Monoclinic K3AlGa2Sb3H3 from first principles

This crystal was built from KAlSbH (R3m) by replacing 66.7% of the Al by Ga in an ordered pattern.

Our DFT code relaxed the cell in r2SCAN, with our DFT code's soft PAW datasets, plane waves to 500 eV, Gaussian smearing of 0.02 eV. That geometry also served for the hybrid HSE06 (our DFT code). A copy was also relaxed with PBEsol (our DFT code).

Computing times, on virtual CPUs of a shared AMD EPYC server
Method | k-points | One run
r2SCAN (our DFT code) | 4×4×4 | 80 s on 1 CPU
PBEsol (our DFT code) | 4×4×4 | 47 s on 1 CPU
r2SCAN+D4 (our DFT code) | 4×4×4 | 45 s on 1 CPU
r2SCANh (VASP) | 2×2×2 | not given
HSE06 (our DFT code) | 2×2×2 | 40 s on 1 CPU
One run is the wall time to compute the 12-atom cell from scratch, at fixed geometry with those k-points, plus any analysis of its bands, orbitals and charges, which differs between methods.

Spin-orbit coupling is left out of the properties listed below, though the crystal holds Sb.

data_K3AlGa2Sb3H3
_symmetry_space_group_name_H-M 'Cm'
_symmetry_Int_Tables_number 8
_cell_length_a 7.505
_cell_length_b 12.999
_cell_length_c 6.825
_cell_angle_alpha 90
_cell_angle_beta 111.5
_cell_angle_gamma 90
loop_
_atom_site_label
_atom_site_fract_x
_atom_site_fract_y
_atom_site_fract_z
H1 0.4403 0.1669 0.8199
H2 0.9398 0 0.8213
Ga1 0.3543 0.1667 0.5627
Al1 0.8533 0 0.5604
K1 0.3328 0.3335 0.998
K2 0.3323 0 0.9979
Sb1 0.1397 0 0.4139
Sb2 0.1368 0.3324 0.413

Property | r2SCAN | HSE06 | PBEsol
Band gap (eV) | 1.60 | 1.93 | 1.21
Formation energy (eV/atom) | −0.422 | n/a | −0.315
Volume per atom (Å³) | 25.81 | n/a | 25.17
Mean static permittivity | 10.1 | n/a | n/a
Bulk modulus (GPa) | n/a | n/a | 27
Harmonic-mean electron mass (m_e) | 0.120 | n/a | 0.101

In r2SCAN the gap is direct in this ordered cell; the valence edge is mainly Sb p; the conduction edge is mainly Ga s and Sb s. Local-orbital LDA in the program CP2K disagrees on the harmonic-mean electron mass, giving 0.307 m_e.

At 0 K, r2SCAN finds no imaginary vibration at the zone centre.